Relaxed structures from a DFT study of Ge on Y's site in YF3 (Pnma)

They can include metastable forms and reference structures, such as a clean host or a free molecule. Learned potentials proposed many of the starting structures, and made any amorphous part.

A periodic cell (F72GeY23, charge +1), relaxed in r2SCAN:
96
Lattice="6.3732 -6.8609 4.3766 -6.3732 -6.8609 -4.3766 6.3732 0 -8.7532" pbc="T T T"
F 1.703 -6.18 -11.627
Y 2.381 -8.651 -10.596
F 1.087 -7.304 -9.3
Y 5.625 -8.496 -9.059
F 3.007 -5.133 -9.117
Y 5.545 -1.8 -9.003
F 3.365 -8.605 -8.38
Y 0.793 -5.151 -8.413
F 5.329 -6.399 -8.283
F 5.587 -13.336 -8.185
F 5.338 -3.89 -8.233
F 6.111 -11.071 -8.078
F -1.097 -6.499 -8.135
F 8.648 -10.632 -7.127
F 2.127 -6.444 -7.079
F 8.548 -6.401 -7.059
F 2.126 -3.872 -7.07
F 2.137 -10.759 -7.05
F 0.128 -8.57 -6.978
F 6.538 -8.525 -6.99
F 8.58 -3.883 -7.045
F 6.578 -1.781 -6.952
Y 4.079 -12.031 -6.835
Y 4.026 -5.16 -6.824
Y 2.346 -8.58 -6.317
Y 8.742 -8.587 -6.316
Y 2.34 -1.742 -6.322
F 4.327 -9.873 -6.2
F 6.265 -5.152 -6.198
F -0.2 -5.128 -6.18
F 4.257 -7.303 -6.085
F 4.261 -3.011 -6.067
F 4.263 -0.467 -6.1
F -2.263 -7.253 -5.98
F 6.003 -12.103 -5.858
F -5.279 -7.274 -4.954
F 7.412 -9.886 -4.931
F 1.004 -9.822 -4.95
F 0.99 -7.273 -4.915
F 7.46 -7.304 -4.9
F 1.026 -3.005 -4.893
F 7.459 -3.036 -4.866
F 3.102 -12.012 -4.797
F 3.028 -5.141 -4.777
Y 5.557 -8.59 -4.704
F 9.589 -5.134 -4.68
Y 5.556 -1.722 -4.675
Y -0.884 -8.541 -4.647
Y 0.877 -11.996 -4.257
F 3.321 -8.609 -4.099
Y 7.226 -5.173 -4.106
Y 0.779 -5.143 -4.115
F 9.727 -8.592 -3.986
F 3.335 -1.738 -4.043
F -3.036 -8.564 -3.879
F -1.188 -6.357 -3.872
F 5.321 -6.435 -3.896
F -1.141 -3.858 -3.865
F 5.321 -3.868 -3.869
F 5.26 -10.684 -3.807
F -0.972 -10.732 -3.743
F 2.095 -13.307 -2.827
F 2.089 -10.708 -2.84
F 2.133 -6.419 -2.772
F 8.525 -6.432 -2.712
F 2.121 -3.878 -2.734
F 6.499 -8.6 -2.602
F 0.062 -8.427 -2.598
F 0.137 -1.735 -2.576
Y 3.957 -11.994 -2.519
Y 4.008 -5.152 -2.509
Y -2.382 -5.074 -2.378
Y 2.335 -8.55 -2.009
Y 2.339 -1.748 -2.041
F 6.218 -5.156 -1.861
F -0.153 -5.108 -1.818
F 4.244 -7.29 -1.694
F -2.281 -7.232 -1.675
F -0.017 -12.101 -1.554
F 4.135 -9.891 -1.622
F -2.073 -2.98 -1.626
F 4.22 -2.991 -1.643
F -2.026 -9.923 -1.52
F 1.088 -9.647 -0.637
F 7.416 -7.312 -0.585
F 1.104 -7.176 -0.569
F 2.424 -11.961 -0.538
F 1.105 -2.976 -0.522
F 3.098 -5.133 -0.38
Y 5.514 -8.578 -0.294
Ge 0.786 -12.399 0.06
Y 0.881 -5.124 0.281
F 3.403 -8.464 0.439
F 5.407 -6.404 0.585
Y 4.063 -5.174 1.925
F 4.296 -7.268 2.796

A periodic cell (F72GeY23, charge -1), relaxed in r2SCAN:
96
Lattice="6.3732 -6.8609 4.3766 -6.3732 -6.8609 -4.3766 6.3732 0 -8.7532" pbc="T T T"
F 2.182 -6.451 -11.448
Y 2.362 -8.563 -10.673
F 1.064 -7.299 -9.262
F 3.06 -5.146 -9.113
Y 5.546 -8.611 -9.001
Y 5.545 -1.681 -9.001
Y 0.837 -5.146 -8.47
F 3.322 -8.565 -8.358
F 5.237 -10.675 -8.218
F -1.043 -6.451 -8.174
F 5.325 -6.432 -8.203
F 5.326 -3.86 -8.203
F 2.159 -10.724 -7.096
F 8.558 -10.701 -7.071
F 2.141 -6.43 -7.078
F 8.51 -6.434 -7.108
F 2.141 -3.861 -7.078
F 8.51 -3.857 -7.108
F 0.152 -8.59 -6.942
F 6.517 -8.563 -6.924
F 6.518 -1.728 -6.924
Y 4.087 -12.007 -6.849
Y 4.03 -5.146 -6.833
Y 2.363 -8.585 -6.289
Y 8.736 -8.59 -6.297
Y 2.364 -1.707 -6.289
F -0.135 -5.146 -6.162
F 6.238 -5.146 -6.162
F 6.128 -12.007 -6.008
F 4.242 -9.842 -6.003
F -2.13 -7.3 -6.026
F 4.244 -7.288 -6.024
F 4.244 -3.004 -6.024
F 4.243 -0.451 -6.003
F 1.065 -9.865 -4.903
F 7.437 -9.854 -4.885
F 1.064 -7.294 -4.908
F 7.442 -7.293 -4.897
F 1.064 -2.998 -4.908
F 7.441 -2.999 -4.898
F -3.257 -5.147 -4.759
F 3.052 -5.146 -4.758
F 9.384 -5.146 -4.816
F 3.06 -12.006 -4.749
Y -0.829 -8.578 -4.652
Y 5.55 -8.575 -4.643
Y 5.55 -1.716 -4.644
Y 0.837 -12.007 -4.081
Y 0.837 -5.146 -4.099
Y 7.23 -5.146 -4.095
F -3.03 -8.592 -3.991
F 3.334 -8.567 -3.98
F 9.696 -8.588 -3.981
F 3.334 -1.726 -3.98
F -1.074 -10.718 -3.891
F 5.33 -10.701 -3.797
F 11.615 -6.476 -3.841
F -1.04 -6.433 -3.84
F 5.329 -6.428 -3.846
F -1.04 -3.859 -3.84
F 5.329 -3.865 -3.846
F 2.151 -13.295 -2.715
F 2.151 -10.718 -2.714
F 2.137 -6.425 -2.719
F 8.532 -6.427 -2.719
F 2.137 -3.866 -2.719
F 0.158 -8.581 -2.606
F 6.525 -8.563 -2.565
F 0.159 -1.71 -2.604
Y 4.025 -12.007 -2.464
Y -2.365 -5.146 -2.457
Y 4.032 -5.146 -2.458
F -0.133 -12.008 -1.93
Y 2.349 -8.573 -1.911
Y 2.351 -1.719 -1.911
F -0.142 -5.145 -1.799
F 6.243 -5.146 -1.804
F -2.131 -9.854 -1.679
F 4.244 -7.294 -1.676
F 4.244 -2.999 -1.675
F 4.243 -9.854 -1.648
F -2.102 -7.304 -1.642
F -2.101 -2.989 -1.641
F 1.069 -9.8 -0.534
F 1.046 -7.276 -0.541
F 7.439 -7.288 -0.527
F 1.046 -3.014 -0.54
F 1.071 -0.489 -0.534
F 3.04 -5.145 -0.405
Y 5.544 -8.575 -0.275
Ge 0.972 -12.012 0.165
Y 0.835 -5.146 0.272
F 3.344 -8.561 0.386
F 5.299 -6.434 0.485
Y 4.036 -5.146 1.917
F 4.242 -7.299 2.698

A periodic cell (F72GeY23, charge -3), relaxed in r2SCAN:
96
Lattice="6.3732 -6.8609 4.3766 -6.3732 -6.8609 -4.3766 6.3732 0 -8.7532" pbc="T T T"
F 2.326 -6.492 -11.375
Y 2.369 -8.522 -10.65
F 0.998 -7.259 -9.239
Y 5.556 -8.629 -8.984
F 3.029 -5.14 -9.005
Y 5.558 -1.649 -8.982
F 3.258 -8.499 -8.398
Y 0.681 -5.141 -8.369
F 5.021 -10.55 -8.207
F 5.32 -6.425 -8.185
F 5.321 -3.855 -8.184
F -1.152 -6.476 -8.08
F 2.146 -10.697 -7.183
F 8.495 -6.435 -7.103
F 8.494 -3.845 -7.104
F 8.701 -10.65 -6.998
F 0.119 -8.562 -6.963
F 2.083 -6.419 -7.043
F 2.082 -3.861 -7.042
Y 4.096 -12.002 -6.893
F 6.506 -8.566 -6.911
Y 3.98 -5.141 -6.85
F 6.504 -1.715 -6.909
Y 2.337 -8.584 -6.322
Y 8.74 -8.618 -6.272
Y 2.338 -1.696 -6.322
F 6.217 -5.141 -6.172
F 4.222 -7.28 -6.058
F -0.158 -5.14 -6.097
F 4.221 -3.001 -6.057
F 4.181 -9.82 -5.968
F 4.181 -0.461 -5.965
F 5.993 -12.002 -5.869
F -2.181 -7.311 -5.921
F 2.919 -12 -4.968
F 1.006 -9.866 -5.014
F 7.373 -9.884 -4.862
F 1.102 -7.32 -4.92
F 7.402 -7.304 -4.916
F 9.332 -5.139 -4.889
F 1.1 -2.961 -4.919
F 7.402 -2.977 -4.916
F 3.062 -5.141 -4.756
Y -0.827 -8.574 -4.628
Y 5.512 -8.6 -4.642
Y 5.513 -1.681 -4.641
F -2.535 -5.142 -4.4
Y 0.852 -12.001 -4.167
Y 0.853 -5.142 -4.101
Y 7.218 -5.14 -4.125
F -1.091 -10.723 -3.954
F -3.016 -8.641 -3.958
F 9.631 -8.643 -4.02
F 3.34 -8.474 -3.975
F 3.339 -1.809 -3.975
F 5.314 -6.422 -3.87
F 5.313 -3.861 -3.872
F 11.391 -6.592 -3.831
F 5.221 -10.668 -3.704
F -0.81 -6.544 -3.65
F -0.812 -3.738 -3.648
F 2.187 -13.431 -2.972
F 2.187 -10.573 -2.97
F 8.519 -6.444 -2.807
F 2.144 -6.408 -2.716
F 2.144 -3.874 -2.717
F 0.195 -8.67 -2.62
F 6.494 -8.583 -2.587
F 0.196 -1.611 -2.621
Y 4.038 -5.141 -2.466
Y -2.302 -5.144 -2.3
Y 3.786 -12.003 -2.181
F -0.15 -12.001 -2.069
Y 2.35 -8.551 -1.92
F 6.246 -5.14 -1.866
Y 2.352 -1.73 -1.918
F -2.125 -9.85 -1.723
F 4.251 -7.283 -1.691
F -0.097 -5.141 -1.697
F 4.25 -3.001 -1.692
F -2.018 -7.332 -1.59
F -2.019 -2.951 -1.587
F 4.192 -9.832 -1.543
F 7.378 -7.275 -0.64
F 1.085 -9.718 -0.53
F 1.044 -7.247 -0.548
F 1.043 -3.035 -0.55
F 1.085 -0.564 -0.53
Ge 1.263 -12.002 -0.351
F 3.033 -5.141 -0.396
Y 5.547 -8.567 -0.25
Y 0.83 -5.141 0.313
F 3.357 -8.502 0.419
F 5.282 -6.42 0.423
Y 4.031 -5.141 1.883
F 4.248 -7.295 2.654

A periodic cell (F72GeY23, charge -2, atomic moments summing to 0.5 μB), relaxed in r2SCAN:
96
Lattice="6.3732 -6.8609 4.3766 -6.3732 -6.8609 -4.3766 6.3732 0 -8.7532" pbc="T T T"
F 2.251 -6.467 -11.463
Y 2.347 -8.534 -10.689
F 1.035 -7.28 -9.273
F 3.048 -5.145 -9.095
Y 5.514 -8.602 -9.002
Y 5.513 -1.69 -9.002
Y 0.814 -5.146 -8.452
F 3.265 -8.517 -8.388
F 5.017 -10.564 -8.221
F 5.308 -6.43 -8.195
F 5.309 -3.862 -8.195
F -1.056 -6.462 -8.119
F 2.16 -10.721 -7.127
F 8.624 -10.685 -7.087
F 2.13 -6.431 -7.075
F 8.478 -6.446 -7.123
F 2.13 -3.86 -7.075
F 8.478 -3.845 -7.123
Y 4.1 -12.007 -6.86
F 0.152 -8.598 -6.945
F 6.49 -8.561 -6.917
F 6.49 -1.73 -6.917
Y 4.012 -5.146 -6.846
Y 2.363 -8.594 -6.306
Y 8.721 -8.618 -6.312
Y 2.364 -1.697 -6.306
F 6.219 -5.146 -6.164
F -0.106 -5.146 -6.141
F 4.211 -9.835 -5.951
F -2.117 -7.325 -5.999
F 4.233 -7.289 -6.027
F 4.233 -3.004 -6.027
F 4.211 -0.457 -5.951
F 6.04 -12.007 -5.906
F 1.072 -9.879 -4.926
F 7.408 -9.872 -4.897
F 1.108 -7.315 -4.925
F 7.423 -7.303 -4.906
F 9.322 -5.145 -4.889
F 1.108 -2.977 -4.926
F 7.423 -2.989 -4.906
F 3.019 -12.006 -4.789
F 3.071 -5.146 -4.758
Y -0.808 -8.585 -4.644
Y 5.536 -8.581 -4.634
F -2.697 -5.146 -4.639
Y 5.536 -1.71 -4.635
Y 0.848 -12.007 -4.085
Y 0.87 -5.146 -4.1
Y 7.228 -5.146 -4.109
F -3.033 -8.609 -4.006
F 9.638 -8.636 -4.011
F -1.073 -10.722 -3.921
F 3.342 -8.543 -3.947
F 3.342 -1.749 -3.947
F 11.39 -6.588 -3.844
F 5.326 -6.426 -3.848
F 5.326 -3.866 -3.848
F 5.317 -10.691 -3.742
F -0.885 -6.504 -3.745
F -0.884 -3.788 -3.745
F 8.533 -6.43 -2.75
F 2.168 -13.317 -2.734
F 2.169 -10.695 -2.734
F 2.152 -6.42 -2.712
F 2.152 -3.871 -2.712
F 0.192 -8.631 -2.618
F 6.526 -8.555 -2.568
F 0.192 -1.66 -2.618
Y -2.328 -5.146 -2.465
Y 4.018 -12.007 -2.396
Y 4.045 -5.146 -2.449
F -0.202 -12.007 -1.975
Y 2.352 -8.571 -1.884
Y 2.353 -1.721 -1.884
F -0.129 -5.146 -1.754
F 6.256 -5.146 -1.816
F -2.153 -9.833 -1.734
F 4.256 -7.282 -1.675
F 4.256 -3.011 -1.675
F 4.256 -9.829 -1.623
F -2.081 -7.306 -1.639
F -2.081 -2.987 -1.639
F 1.031 -7.256 -0.552
F 1.031 -3.036 -0.552
F 1.025 -9.744 -0.506
F 7.445 -7.274 -0.549
F 1.025 -0.548 -0.506
F 3.041 -5.146 -0.392
Y 5.566 -8.568 -0.266
Ge 1.027 -12.007 -0.045
Y 0.815 -5.146 0.28
F 3.34 -8.544 0.37
F 5.3 -6.43 0.456
Y 4.003 -5.146 1.882
F 4.221 -7.32 2.642

A periodic cell (F72GeY23, atomic moments summing to 0.9 μB), relaxed in r2SCAN:
96
Lattice="6.3732 -6.8609 4.3766 -6.3732 -6.8609 -4.3766 6.3732 0 -8.7532" pbc="T T T"
F 2.093 -6.414 -11.542
Y 2.355 -8.564 -10.679
F 1.068 -7.292 -9.288
F 3.043 -5.145 -9.108
Y 5.561 -8.627 -9.008
Y 5.54 -1.722 -9.015
Y 0.822 -5.14 -8.466
F 3.34 -8.587 -8.365
F 5.506 -13.245 -8.251
F 5.367 -10.741 -8.254
F -1.063 -6.463 -8.189
F 5.329 -6.434 -8.232
F 5.338 -3.868 -8.229
F 2.151 -10.731 -7.099
F 8.56 -10.702 -7.105
F 2.125 -6.43 -7.077
F 8.525 -6.426 -7.097
F 2.132 -3.861 -7.071
F 8.518 -3.869 -7.105
F 0.133 -8.572 -6.961
F 6.536 -1.726 -6.972
Y 4.11 -11.987 -6.879
F 6.516 -8.561 -6.937
Y 4.026 -5.151 -6.834
Y 2.35 -8.574 -6.307
Y 8.722 -8.608 -6.311
Y 2.356 -1.719 -6.31
F 6.248 -5.152 -6.189
F -0.176 -5.145 -6.164
F 4.275 -0.447 -6.09
F 6.113 -11.998 -5.988
F 4.244 -9.841 -6.048
F -2.173 -7.278 -6.022
F 4.238 -7.287 -6.037
F 4.251 -3.005 -6.047
F 7.438 -9.854 -4.885
F 1.039 -9.847 -4.942
F 1.021 -7.286 -4.895
F 7.45 -7.297 -4.902
F -5.276 -7.2 -4.948
F -3.646 -5.177 -4.9
F 1.033 -3.003 -4.885
F 7.445 -3 -4.918
F 3.094 -12.01 -4.798
F 9.452 -5.156 -4.771
F 3.029 -5.149 -4.753
Y 5.545 -8.578 -4.662
Y 5.555 -1.716 -4.673
Y -0.847 -8.571 -4.644
Y 0.89 -12.008 -4.214
Y 0.797 -5.148 -4.091
Y 7.233 -5.149 -4.114
F -3.049 -8.585 -3.997
F 3.325 -8.566 -3.993
F 9.728 -8.571 -3.983
F 3.338 -1.726 -4.013
F -1.136 -6.407 -3.862
F 5.33 -6.43 -3.863
F -1.123 -3.876 -3.853
F 5.329 -3.865 -3.861
F -0.989 -10.747 -3.791
F 5.307 -10.692 -3.803
F 2.135 -13.314 -2.805
F 2.129 -10.721 -2.803
F 2.119 -6.428 -2.707
F 8.534 -6.421 -2.718
F 2.127 -3.869 -2.712
F 0.128 -8.553 -2.584
F 6.505 -8.583 -2.57
F 0.147 -1.709 -2.564
Y 4.005 -12.007 -2.523
Y 4.017 -5.156 -2.493
Y -2.416 -5.133 -2.416
Y 2.367 -1.73 -1.962
Y 2.336 -8.593 -1.922
F 6.227 -5.152 -1.831
F -0.151 -5.14 -1.813
F 0.01 -12.038 -1.665
F -2.128 -9.868 -1.672
F -2.157 -7.292 -1.651
F 4.244 -7.294 -1.655
F 4.248 -3.01 -1.652
F 4.191 -9.891 -1.628
F -2.109 -2.986 -1.639
F 1.075 -9.889 -0.569
F 7.421 -7.307 -0.562
F 1.063 -7.306 -0.52
F 1.068 -2.959 -0.53
F 3.075 -5.145 -0.385
Y 5.53 -8.584 -0.272
Ge 0.89 -12.182 -0.006
Y 0.842 -5.152 0.261
F 3.352 -8.54 0.396
F 5.381 -6.412 0.584
Y 4.018 -5.146 1.919
F 4.257 -7.275 2.746

A periodic cell (F72GeY23, charge +1), relaxed in r2SCAN:
96
Lattice="6.3732 -6.8609 4.3766 -6.3732 -6.8609 -4.3766 6.3732 0 -8.7532" pbc="T T T"
F 1.803 -6.33 -11.724
Y 2.303 -8.627 -10.696
F 1.034 -7.279 -9.367
F 2.856 -5.15 -9.392
Y 5.547 -8.508 -9.1
Y 5.548 -1.799 -9.099
F 3.332 -8.613 -8.4
Y 0.831 -5.152 -8.424
F 5.243 -6.415 -8.287
F 5.242 -3.891 -8.286
F -1.066 -6.425 -8.248
F 5.534 -13.23 -8.135
F 5.527 -10.795 -8.143
Ge 6.949 -12.007 -7.982
F 8.168 -10.811 -7.35
F 2.182 -6.433 -7.159
F 2.183 -3.873 -7.157
F 2.084 -10.739 -7.103
F 8.487 -6.417 -7.076
F 8.484 -3.889 -7.076
F 0.158 -8.564 -6.996
F 6.486 -8.521 -6.987
F 6.486 -1.79 -6.983
Y 3.916 -12.013 -6.859
Y 4.038 -5.154 -6.802
Y 2.357 -8.571 -6.329
Y 8.674 -8.542 -6.322
Y 2.356 -1.735 -6.329
F 6.251 -12.006 -6.215
F -0.104 -5.152 -6.207
F 6.233 -5.153 -6.22
F 4.237 -9.895 -6.098
F 4.249 -7.307 -6.054
F 4.247 -3 -6.051
F 4.237 -0.411 -6.098
F -2.126 -7.339 -6.05
F 7.41 -9.884 -4.984
F 1.054 -9.852 -4.946
F 1.085 -7.292 -4.95
F 7.414 -7.292 -4.913
F 1.086 -3.013 -4.949
F 7.415 -3.013 -4.911
F 3.069 -12.014 -4.826
F 3.049 -5.153 -4.788
Y -0.819 -8.581 -4.651
Y 5.52 -8.598 -4.661
F 9.475 -5.153 -4.722
F -3.062 -5.147 -4.709
Y 5.521 -1.708 -4.66
Y 0.927 -12.013 -4.204
Y 0.857 -5.153 -4.117
Y 7.171 -5.153 -4.133
F -3.02 -8.617 -3.951
F 3.336 -8.586 -4.023
F 9.71 -8.555 -4.018
F 3.338 -1.718 -4.021
F 5.307 -10.741 -3.872
F -0.995 -6.453 -3.873
F 5.304 -6.436 -3.859
F 5.305 -3.869 -3.858
F -0.991 -3.848 -3.869
F -0.898 -10.768 -3.651
F 2.145 -13.304 -2.764
F 2.147 -10.722 -2.766
F 2.163 -6.428 -2.736
F 8.457 -6.428 -2.728
F 2.163 -3.877 -2.737
F 6.531 -8.601 -2.62
F 0.106 -8.488 -2.598
Y -2.37 -5.152 -2.595
F 0.109 -1.808 -2.595
Y 4.025 -5.153 -2.457
Y 4.011 -12.014 -2.405
Y 2.358 -8.568 -1.939
Y 2.357 -1.736 -1.939
F -2.291 -7.27 -1.753
F -0.206 -5.157 -1.833
F 6.223 -5.154 -1.809
F -2.29 -3.034 -1.753
F 4.251 -9.827 -1.677
F -2.13 -9.919 -1.605
F 4.268 -7.256 -1.596
F 4.267 -3.05 -1.597
F 0.64 -12.02 -0.958
F 1.036 -9.611 -0.571
F 7.429 -7.313 -0.569
F 1.058 -7.18 -0.571
F 1.056 -3.131 -0.577
F 1.046 -0.705 -0.553
Y 5.556 -8.585 -0.276
F 3.113 -5.153 -0.319
Y 0.793 -5.154 0.249
F 3.349 -8.554 0.421
F 5.473 -6.399 0.722
Y 3.971 -5.152 1.875
F 4.245 -7.248 2.773

A periodic cell (F72GeY23, charge -3), relaxed in r2SCAN:
96
Lattice="6.3732 -6.8609 4.3766 -6.3732 -6.8609 -4.3766 6.3732 0 -8.7532" pbc="T T T"
F 2.189 -6.513 -11.381
Y 2.36 -8.549 -10.667
F 0.968 -7.29 -9.298
F 3.055 -5.136 -9.112
Y 5.533 -8.456 -9.01
Y 5.552 -1.819 -9.008
F 3.176 -8.383 -8.457
Y 0.822 -5.136 -8.541
F 5.337 -6.381 -8.19
F 5.337 -3.9 -8.192
F -1.021 -6.443 -8.145
F 4.879 -10.12 -7.891
F 2.137 -10.714 -7.114
F 2.095 -6.404 -7.107
F 8.617 -6.406 -7.06
F 2.101 -3.865 -7.107
F 8.612 -3.873 -7.061
Y 4.122 -11.995 -7.03
F 8.56 -10.613 -7.007
F 0.126 -8.616 -6.962
F 6.546 -8.433 -6.901
Y 3.985 -5.141 -6.864
F 6.539 -1.872 -6.898
Y 2.339 -8.572 -6.353
Y 8.739 -8.578 -6.274
Y 2.337 -1.71 -6.332
F 4.21 -7.291 -6.074
F -0.131 -5.144 -6.127
F 6.218 -5.14 -6.148
F 4.211 -3.004 -6.064
F 6.064 -11.967 -6.044
F -2.09 -7.335 -6.029
F 4.104 -0.455 -5.825
F 4.062 -9.837 -5.749
F 1.08 -7.3 -4.955
F 1.068 -2.988 -4.954
F 1.084 -9.848 -4.943
F 7.367 -9.832 -4.895
F 7.417 -7.269 -4.866
F 7.42 -3.005 -4.863
F 3.077 -12.016 -4.799
F -2.926 -5.138 -4.756
F 3.031 -5.145 -4.786
F 9.324 -5.149 -4.749
Y -0.817 -8.583 -4.641
Y 5.504 -8.57 -4.642
Y 5.508 -1.713 -4.649
Y 0.942 -12.002 -4.218
Y 0.821 -5.142 -4.079
Y 7.182 -5.14 -4.085
F 9.596 -8.694 -4.043
F -3.028 -8.58 -3.999
F -1.025 -10.71 -3.878
F 3.361 -8.443 -3.871
F 5.281 -6.417 -3.871
F 5.281 -3.862 -3.868
F 3.342 -1.814 -3.914
F 5.365 -10.695 -3.751
F -0.973 -6.464 -3.822
F -0.976 -3.813 -3.811
F 11.413 -6.933 -3.552
F 2.228 -13.329 -2.768
F 2.218 -10.678 -2.766
F 2.119 -6.428 -2.735
F 8.513 -6.426 -2.731
F 2.13 -3.845 -2.748
F 0.219 -8.531 -2.647
F 6.496 -8.516 -2.576
Y -2.464 -5.137 -2.571
F 0.213 -1.745 -2.648
Y 3.984 -5.144 -2.469
Y 4.042 -12.002 -2.444
F 0.144 -12.04 -2.179
Y 2.356 -8.583 -1.871
F 6.235 -5.142 -1.864
Y 2.361 -1.698 -1.876
F -0.137 -5.141 -1.777
F -2.066 -9.774 -1.659
F -2.054 -7.251 -1.685
F -2.066 -3.015 -1.671
F 4.276 -9.811 -1.641
F 4.24 -7.255 -1.642
F 4.248 -3.026 -1.648
F 0.904 -9.75 -0.571
F 7.453 -7.295 -0.557
F 0.944 -0.56 -0.568
F 1.096 -7.236 -0.506
F 2.964 -5.138 -0.518
F 1.098 -3.06 -0.519
Y 5.549 -8.555 -0.263
Ge 0.339 -11.963 -0.141
Y 0.913 -5.141 0.326
F 3.336 -8.565 0.383
F 5.331 -6.425 0.482
Y 4.261 -5.128 2.167
F 4.321 -7.344 2.729

A periodic cell (F72GeY23, charge -3), relaxed in r2SCAN:
96
Lattice="6.3732 -6.8609 4.3766 -6.3732 -6.8609 -4.3766 6.3732 0 -8.7532" pbc="T T T"
F 2.187 -6.53 -11.378
Y 2.365 -8.567 -10.661
F 0.981 -7.307 -9.281
F 3.047 -5.143 -9.114
Y 5.544 -8.471 -9
Y 5.547 -1.818 -9.001
Y 0.809 -5.145 -8.55
F 3.209 -8.445 -8.428
F 5.333 -6.386 -8.195
F 5.333 -3.903 -8.194
F -1.032 -6.45 -8.145
F 5.009 -10.208 -7.899
F 2.119 -10.715 -7.113
F 2.092 -6.412 -7.114
F 8.614 -6.412 -7.062
F 2.092 -3.877 -7.114
F 8.613 -3.878 -7.062
Y 4.081 -12.004 -6.997
F 8.56 -10.618 -7.002
F 0.117 -8.621 -6.969
F 6.541 -8.423 -6.899
Y 3.984 -5.146 -6.871
F 6.54 -1.867 -6.898
Y 2.324 -8.567 -6.343
Y 8.737 -8.582 -6.283
Y 2.321 -1.722 -6.342
F 6.214 -5.145 -6.156
F 4.203 -7.287 -6.077
F -0.14 -5.146 -6.132
F 4.202 -3.005 -6.076
F 6.037 -12.004 -6.036
F -2.102 -7.339 -6.025
F 4.071 -9.83 -5.806
F 4.074 -0.461 -5.812
F 1.055 -7.296 -4.962
F 1.054 -2.996 -4.962
F 1.069 -9.848 -4.948
F 7.356 -9.843 -4.903
F 7.415 -7.277 -4.869
F 7.415 -3.013 -4.87
F 3.064 -12.007 -4.846
F -2.961 -5.146 -4.758
F 3.022 -5.146 -4.79
Y 5.5 -8.572 -4.656
F 9.319 -5.147 -4.739
Y 5.501 -1.719 -4.655
Y -0.836 -8.592 -4.642
Y 0.933 -12.007 -4.241
Y 0.801 -5.146 -4.077
Y 7.172 -5.145 -4.099
F 9.586 -8.701 -4.049
F -3.041 -8.586 -4
F -1.039 -10.716 -3.89
F 3.344 -8.457 -3.906
F 5.273 -6.424 -3.883
F 5.274 -3.866 -3.881
F 3.343 -1.835 -3.909
F 5.342 -10.702 -3.768
F -0.994 -6.47 -3.821
F -0.994 -3.82 -3.82
F 11.394 -6.936 -3.526
F 2.238 -13.334 -2.798
F 2.235 -10.68 -2.796
F 2.112 -6.438 -2.753
F 2.114 -3.851 -2.754
F 0.214 -8.533 -2.661
F 8.493 -6.434 -2.735
F 0.212 -1.756 -2.661
F 6.489 -8.529 -2.592
Y -2.475 -5.145 -2.576
Y 3.975 -5.146 -2.484
Y 4.039 -12.007 -2.428
F 0.177 -12.016 -2.208
Y 2.352 -8.587 -1.884
F 6.223 -5.146 -1.877
Y 2.352 -1.705 -1.884
F -0.144 -5.145 -1.784
F -2.059 -9.786 -1.65
F -2.064 -7.266 -1.669
F 4.234 -7.261 -1.658
F -2.065 -3.023 -1.668
F 4.236 -3.032 -1.656
F 4.271 -9.814 -1.648
F 0.92 -9.748 -0.597
F 7.443 -7.304 -0.569
F 0.926 -0.547 -0.595
F 1.09 -7.238 -0.516
F 2.946 -5.145 -0.542
F 1.091 -3.055 -0.518
Y 5.537 -8.559 -0.266
Ge 0.269 -12.001 -0.162
Y 0.912 -5.146 0.325
F 3.332 -8.567 0.377
F 5.329 -6.434 0.48
Y 4.275 -5.143 2.172
F 4.317 -7.362 2.727
